MgGeAl2In2Te8 (Cm)

MgGeAl2In2Te8 was built from MgGeIn4S8 (R3m) by replacing 50% of the In by Al in an ordered pattern, then replacing S by Te.

How was it computed?
VASP relaxed the cell in r2SCAN, with PBE PAW potentials (Mg, Al, Ge_d, In_d, Te), a 520 eV cutoff, Gaussian smearing of 0.1 eV. A copy was also relaxed with PBEsol (VASP) and the machine-learned potential MACE-MPA-0.

Computing times, on virtual CPUs of a shared AMD EPYC server
Method | k-points | One run
r2SCAN (VASP) | 6×6×6 | not given
r2SCAN (GPAW) | 6×6×6 | 20 min on 8 CPUs
PBEsol (VASP) | 6×6×6 | not given
MS-B86bl (VASP) | 6×6×6 | not given
HSE06 (VASP) | 3×3×3 | not given
MACE-MPA-0 | n/a | 1.2 s on 1 CPU
One run is the wall time to compute the 14-atom cell from scratch, at fixed geometry with those k-points, plus any analysis of its bands, orbitals and charges, which differs between methods.

The density of states is a broadened average over interpolated bands, and can be 20% or more from the value at the Fermi level itself.

Where are the atoms?
The crystal is monoclinic (Cm). Its primitive cell in POSCAR format:
MgGeAl2In2Te8
1.0
4.3118 2.4894 6.858
-4.2669 2.4627 6.8395
-0.0007 -4.9266 6.8395
Mg Te Ge Al In
1 8 1 2 2
Direct
0.0018 0.9983 0.9983
0.3616 0.3812 0.3812
0.8786 0.8569 0.8569
0.8764 0.3957 0.8517
0.8764 0.8517 0.3957
0.3929 0.8619 0.8619
0.362 0.8571 0.385
0.362 0.385 0.8571
0.8605 0.375 0.375
0.6264 0.6236 0.6236
0.2364 0.2406 0.2406
0.1075 0.6252 0.6252
0.6235 0.1141 0.6231
0.6235 0.6231 0.1141

What does the calculation predict?
Property | r2SCAN | PBEsol | MACE-MPA-0
Formation energy (eV/atom) | −0.408 | −0.286 | −0.349
Volume per atom (Å³) | 31.05 | 30.34 | 31.33
Density of states within 0.4 eV of E_F (states/eV per atom) | 0.15 | 0.21 | n/a

It has no band gap in r2SCAN, and the states at the Fermi level are mainly Te p.

What is known of its stability?
At 0 K, MACE-MPA-0 finds a vibration that is very soft or unstable.